Relaxed structures: KTlSe2

Films of KTlSe2 were cut with (100) or (101) faces. Each has the bulk's composition, and bare surfaces. Indices refer to the conventional cell of the ordered crystal (I4/mcm). The in-plane lattice was held at the bulk's, and all atoms relaxed.

KTlSe2 (I4/mcm), relaxed in r2SCAN+D3(BJ)-ATM:
{"group": "I4/mcm", "cell": {"a": 8.059, "c": 7.092}, "sites": [["K", "4a", 0, 0, 0.25], ["Se", "8h", 0.1778, 0.3222, 0.5], ["Tl", "4b", 0, 0.5, 0.25]]}

The (100) surface of KTlSe2 (I4/mcm), 12.0 Å film, relaxed in HSE06:
24
Lattice="8.2108 0 0 0 7.1377 0 0 0 23.8947" pbc="T T F"
Se 6.701 0 6.418
Se 1.509 3.569 6.418
Tl 0 1.784 7.692
Tl 0 5.353 7.692
K 4.105 1.784 7.999
K 4.105 5.353 7.999
Se 1.43 0 9.134
Se 6.78 3.569 9.134
Se 5.541 0 10.559
Se 2.67 3.569 10.559
K 0 1.784 11.947
Tl 4.105 1.784 11.947
K 0 5.353 11.947
Tl 4.105 5.353 11.947
Se 2.67 0 13.336
Se 5.541 3.569 13.336
Se 6.78 0 14.76
Se 1.43 3.569 14.76
K 4.105 1.784 15.895
K 4.105 5.353 15.895
Tl 0 1.784 16.202
Tl 0 5.353 16.202
Se 1.509 0 17.476
Se 6.701 3.569 17.476

The (100) surface of KTlSe2 (I4/mcm), 12.0 Å film, relaxed in PBEsol:
24
Lattice="8.0229 0 0 0 7.0521 0 0 0 23.8947" pbc="T T F"
Se 6.532 0 6.507
Se 1.491 3.526 6.507
Tl 0 1.763 7.838
Tl 0 5.289 7.838
K 4.011 1.763 8.05
K 4.011 5.289 8.05
Se 1.452 0 9.29
Se 6.571 3.526 9.29
Se 5.463 0 10.528
Se 2.56 3.526 10.528
K 0 1.763 11.947
Tl 4.011 1.763 11.947
K 0 5.289 11.947
Tl 4.011 5.289 11.947
Se 2.56 0 13.367
Se 5.463 3.526 13.367
Se 6.571 0 14.604
Se 1.452 3.526 14.604
K 4.011 1.763 15.844
K 4.011 5.289 15.844
Tl 0 1.763 16.057
Tl 0 5.289 16.057
Se 1.491 0 17.388
Se 6.532 3.526 17.388

The (100) surface of KTlSe2 (I4/mcm), 12.0 Å film, relaxed in r2SCAN:
24
Lattice="8.1428 0 0 0 7.1352 0 0 0 23.8947" pbc="T T F"
Se 6.633 0 6.446
Se 1.51 3.568 6.446
Tl 0 1.784 7.752
Tl 0 5.351 7.752
K 4.071 1.784 8.014
K 4.071 5.351 8.014
Se 1.448 0 9.205
Se 6.694 3.568 9.205
Se 5.522 0 10.539
Se 2.62 3.568 10.539
K 0 1.784 11.947
Tl 4.071 1.784 11.947
K 0 5.351 11.947
Tl 4.071 5.351 11.947
Se 2.62 0 13.355
Se 5.522 3.568 13.355
Se 6.694 0 14.69
Se 1.448 3.568 14.69
K 4.071 1.784 15.881
K 4.071 5.351 15.881
Tl 0 1.784 16.143
Tl 0 5.351 16.143
Se 1.51 0 17.448
Se 6.633 3.568 17.448

The (100) surface of KTlSe2 (I4/mcm), 12.0 Å film, relaxed in r2SCAN+D3(BJ)-ATM:
24
Lattice="8.0592 0 0 0 7.0917 0 0 0 23.8947" pbc="T T F"
Se 6.559 0 6.472
Se 1.501 3.546 6.472
Tl 0 1.773 7.795
Tl 0 5.319 7.795
K 4.03 1.773 8.029
K 4.03 5.319 8.029
Se 1.446 0 9.252
Se 6.613 3.546 9.252
Se 5.481 0 10.537
Se 2.578 3.546 10.537
K 0 1.773 11.947
Tl 4.03 1.773 11.947
K 0 5.319 11.947
Tl 4.03 5.319 11.947
Se 2.578 0 13.358
Se 5.481 3.546 13.358
Se 6.613 0 14.643
Se 1.446 3.546 14.643
K 4.03 1.773 15.866
K 4.03 5.319 15.866
Tl 0 1.773 16.099
Tl 0 5.319 16.099
Se 1.501 0 17.423
Se 6.559 3.546 17.423

The (101) surface of KTlSe2 (I4/mcm), 13.2 Å film, relaxed in HSE06:
20
Lattice="6.8149 0.0162 0 -1.8843 6.5493 0 0 0 24.3433" pbc="T T F"
Se 0.806 2.741 6.185
K -1.107 5.911 6.452
Tl 3.005 2.303 7.232
Se 4.37 0.037 7.275
Se 4.407 3.64 9.026
Tl 5.427 1.176 9.448
K 0.899 4.491 9.408
Se 1.227 0.972 9.879
Se 4.64 0.031 11.751
K 2.942 3.103 12.172
Tl -1.432 6.337 12.172
Se -0.481 3.877 12.593
Se 1.375 0.862 14.465
K 4.845 1.528 14.936
Tl 0.399 4.951 14.895
Se 3.05 4.658 15.317
Tl 2.157 2.94 17.112
Se -0.4 3.619 17.069
K 4.884 6.546 17.891
Se 3.191 0.951 18.158

The (101) surface of KTlSe2 (I4/mcm), 13.2 Å film, relaxed in PBEsol:
20
Lattice="6.6796 0.0004 0 -1.8617 6.4149 0 0 0 24.3433" pbc="T T F"
Se 0.597 2.671 6.409
K -1.087 5.746 6.579
Se 4.257 0.012 7.299
Tl 2.875 2.277 7.325
Se 4.285 3.673 9.085
Tl 5.323 1.193 9.459
K 0.875 4.418 9.494
Se 1.262 0.985 9.879
Se 4.482 0.025 11.754
K 2.886 3.042 12.172
Tl -1.414 6.21 12.172
Se -0.456 3.734 12.59
Se 1.363 0.909 14.464
K 4.768 1.495 14.849
Tl 0.431 4.867 14.885
Se 3.102 4.562 15.258
Tl 2.154 2.818 17.019
Se -0.406 3.514 17.045
K 4.728 6.395 17.764
Se 3.167 0.74 17.934

The (101) surface of KTlSe2 (I4/mcm), 13.2 Å film, relaxed in r2SCAN:
20
Lattice="6.7735 0.0048 0 -1.8837 6.5063 0 0 0 24.3433" pbc="T T F"
Se 0.698 2.742 6.277
K -1.095 5.855 6.523
Se 4.313 0.04 7.256
Tl 2.947 2.325 7.251
Se 4.359 3.673 9.056
Tl 5.383 1.182 9.443
K 0.891 4.468 9.449
Se 1.239 0.977 9.871
Se 4.566 0.014 11.752
K 2.912 3.065 12.172
Tl -1.442 6.282 12.172
Se -0.48 3.804 12.591
Se 1.372 0.877 14.472
K 4.822 1.516 14.894
Tl 0.414 4.914 14.9
Se 3.092 4.625 15.288
Tl 2.19 2.893 17.093
Se -0.384 3.568 17.087
K 4.824 6.501 17.82
Se 3.218 0.85 18.067

The (101) surface of KTlSe2 (I4/mcm), 13.2 Å film, relaxed in r2SCAN+D3(BJ)-ATM:
20
Lattice="6.712 -0.0012 0 -1.8723 6.4455 0 0 0 24.3433" pbc="T T F"
Se 0.655 2.722 6.307
K -1.08 5.786 6.552
Se 4.269 0.034 7.268
Tl 2.911 2.321 7.267
Se 4.312 3.663 9.083
Tl 5.33 1.173 9.455
K 0.881 4.425 9.477
Se 1.241 0.973 9.883
Se 4.501 0.003 11.757
K 2.88 3.03 12.172
Tl -1.441 6.215 12.172
Se -0.479 3.743 12.586
Se 1.361 0.883 14.46
K 4.777 1.499 14.866
Tl 0.413 4.865 14.888
Se 3.089 4.582 15.261
Tl 2.19 2.862 17.076
Se -0.385 3.529 17.075
K 4.758 6.441 17.791
Se 3.204 0.808 18.036
